TaMnIr2 (Pmmm)

TaMnIr2 was modelled from HfMnIr2 (P4/mmm) by replacing Hf by Ta.

We optimised the atoms and lattice with plane-wave PBEsol in VASP, keeping the symmetry. We then ran r2SCAN (VASP) on the result. For comparison we relaxed it with the machine-learned potential MACE-MPA-0.

Computing times, on virtual CPUs of a shared Intel Xeon server
Method | k-points | One run
PBEsol (VASP) | 10×9×5 | not given
r2SCAN (VASP) | 10×9×5 | not given
r2SCAN-L (VASP) | 10×9×5 | not given
MACE-MPA-0 | n/a | under 1 s on 1 CPU
PBEsol+DMFT (w2dynamics) | 16×16×16 | 5 min on 8 CPUs
One run is the wall time to compute the 8-atom cell from scratch, at fixed geometry with those k-points, plus any analysis of its bands, orbitals and charges, which differs between methods. DMFT's k-points and times are for primitive cells, which can have fewer atoms, and one run covers its bands and all the iterations of its loop.

To within 0.02 Å, the relaxed crystal has the higher symmetry P4/mmm. In a test of crystals so near a higher symmetry, about one in twenty had stopped over 1 meV per atom short of its minimum. The formation energy's elemental references include antiferromagnetic fcc Mn. The density of states is a broadened average over interpolated bands, and can be 20% or more from the value at the Fermi level itself. Bulk TaMnIr2 was computed with one antiparallel order, which can lower its symmetry. At its relaxed geometry under PBEsol, the parallel order ends about 55 meV per magnetic atom lower, so the moment, gap and stability given are not the ground state's.

The crystal is orthorhombic (Pmmm). Its 8-atom cell in JSON:
{"lattice_angstrom": [[0.0, 0.0, 3.7536], [3.8756, 0.0, 0.0], [0.0, 7.7843, 0.0]], "species": ["Mn", "Mn", "Ta", "Ta", "Ir", "Ir", "Ir", "Ir"], "fractional": [[0.0, 0.5, 0.25], [0.0, 0.5, 0.75], [0.0, 0.0, 0.0], [0.0, 0.0, 0.5], [0.5, 0.0, 0.25], [0.5, 0.5, 0.0], [0.5, 0.0, 0.75], [0.5, 0.5, 0.5]]}

Method | Formation energy (eV/atom) | Volume per atom (Å³) | Bulk modulus (GPa) | Density of states within 0.4 eV of E_F (states/eV per atom)
PBEsol | −0.496 | 14.16 | n/a | 0.82
MACE-MPA-0 | −0.548 | 14.76 | 270 | n/a
r2SCAN | n/a | n/a | n/a | 0.66

It has no band gap in PBEsol, and the states at the Fermi level are mainly Mn d and Ir d. Dynamical mean-field theory (PBEsol+DMFT in w2dynamics; U = 6 eV and J = 0.76 eV on Mn d) describes the paramagnet at 600 K. Such results depend on U and J. The paramagnet is a bad metal, in which d electrons of Mn scatter too strongly to form quasiparticles, so it has no mass enhancement. It has unscreened d moments of up to 2.1 μB.

At 0 K, MACE-MPA-0 finds no imaginary vibration in a supercell of 32 atoms.